Crystal record: TiSn2S3Se3 (Cm)

This crystal was derived from ZrSn2S3Se3 (Cm; itself made from SnS2 by substitution) by replacing Zr by Ti.

Structure relaxed by r2SCAN+rVV10 in the program VASP. Also run on that structure: the hybrid HSE06 (VASP). Relaxed separately: rev-vdW-DF2 (VASP).

Computing times, on virtual CPUs of a shared Intel Xeon server
Method | k-points | One run
r2SCAN+rVV10 (VASP) | 8×5×8 | 3.3 min on 16 CPUs
rev-vdW-DF2 (VASP) | 8×5×8 | 2.4 min on 8 CPUs
HSE06 (VASP) | 4×3×4 | 12 min on 16 CPUs
One run is the wall time to compute the 9-atom cell from scratch, at fixed geometry with those k-points, plus any analysis of its bands, orbitals and charges, which differs between methods.

The formation energy's elemental references include the S8 molecule. The density of states is a broadened average over interpolated bands, and can be 20% or more from the value at the Fermi level itself.

The crystal is monoclinic (Cm). Its primitive cell in extended XYZ format, in Å:
9
Lattice="0 3.6656 0 0.0386 0 6.0448 9.632 -1.8328 0.0768" pbc="T T T"
S 8.62 0 1.521
S 5.35 1.833 1.485
S 2.102 0 1.488
Se 7.691 1.833 4.604
Se 4.301 0 4.465
Se 0.973 1.833 4.619
Ti 0.018 0 0.214
Sn 6.465 0 6.074
Sn 3.201 1.833 6.059

Property | r2SCAN+rVV10 | HSE06 | rev-vdW-DF2
Band gap (eV) | 0.28 | 0.75 | 0.00
Formation energy (eV/atom) | −0.765 | n/a | −0.661
Volume per atom (Å³) | 23.71 | n/a | 23.65
Density of states at E_F (states/eV per atom) | n/a | n/a | 0.24